Relaxed structures: CoAl

In CoAl, a fraction x of the Co atoms was replaced by Ir. Every composition used one cell of 6 atoms with 3 of these sites, and the atoms and the lattice relaxed.

Co2IrAl3 (P-3m1), relaxed in LDA (Quantum ESPRESSO):
{"group": "P-3m1", "cell": {"a": 4.043, "c": 4.977}, "sites": [["Al", "1a", 0, 0, 0], ["Al", "2d", "1/3", "2/3", 0.6819], ["Co", "2d", "1/3", "2/3", 0.1675], ["Ir", "1b", 0, 0, 0.5]]}

CoIr2Al3 (P-3m1), relaxed in LDA (Quantum ESPRESSO):
{"group": "P-3m1", "cell": {"a": 4.128, "c": 5.077}, "sites": [["Al", "1b", 0, 0, 0.5], ["Al", "2d", "1/3", "2/3", 0.1576], ["Co", "1a", 0, 0, 0], ["Ir", "2d", "1/3", "2/3", 0.6694]]}
